Crystal record: MoSiGe (Cmme)

MoSiGe was derived from MoSi2 (I4/mmm) by making a 2 + 2 superlattice of Si and Ge (110) planes.

Method
VASP relaxed the cell in r2SCAN, with PBE PAW potentials (Si, Ge_d, Mo_sv), a 500 eV cutoff, Gaussian smearing of 0.1 eV. That geometry also served for the hybrid HSE06 (VASP). A copy was also relaxed with PBEsol (VASP) and the machine-learned potential SevenNet-l3i5.

Computing times, on virtual CPUs of a shared Intel Xeon server
Method | k-points | One run
r2SCAN (VASP) | 7×7×3 | not given
r2SCAN (GPAW) | 7×7×3 | 2.1 min on 8 CPUs
PBEsol (VASP) | 7×7×3 | not given
MS2 (GPAW) | 7×7×3 | 7.8 min on 2 CPUs
HSE06 (VASP) | 8×8×4 | not given
SevenNet-l3i5 | n/a | under 1 s on 1 CPU
One run is the wall time to compute the 12-atom cell from scratch, at fixed geometry with those k-points, plus any analysis of its bands, orbitals and charges, which differs between methods. HSE06 (VASP) takes its exact exchange from every second k-point along each axis.

HSE06 tends to make a metal's bands too wide and its moments too large, so a GGA is often nearer to measurement. The density of states is a broadened average over interpolated bands, and can be 20% or more from the value at the Fermi level itself.

Structure
data_MoSiGe
_symmetry_space_group_name_H-M 'Cmme'
_symmetry_Int_Tables_number 67
_cell_length_a 4.618
_cell_length_b 8.002
_cell_length_c 9.233
_cell_angle_alpha 90
_cell_angle_beta 90
_cell_angle_gamma 90
loop_
_atom_site_label
_atom_site_fract_x
_atom_site_fract_y
_atom_site_fract_z
Ge1 0 0.0861 0.3715
Si1 0 0.588 0.1213
Mo1 0 0.25 0.6298
Mo2 0 0.25 0.1207

Properties
Method | Formation energy (eV/atom) | Volume per atom (Å³) | Bulk modulus (GPa) | Density of states within 0.4 eV of E_F (states/eV per atom)
r2SCAN | −0.261 | 14.22 | n/a | 0.14
HSE06 | n/a | n/a | n/a | 0.07
PBEsol | −0.400 | 14.07 | n/a | 0.18
SevenNet-l3i5 | −0.307 | 14.59 | 191 | n/a

It has no band gap in r2SCAN, and the states at the Fermi level are mainly Mo d. It has none in HSE06 either. N12 in the program VASP disagrees on the formation energy, giving −0.559 eV/atom.

Stability
At 0 K, SevenNet-l3i5 finds no imaginary vibration in a supercell of 48 atoms.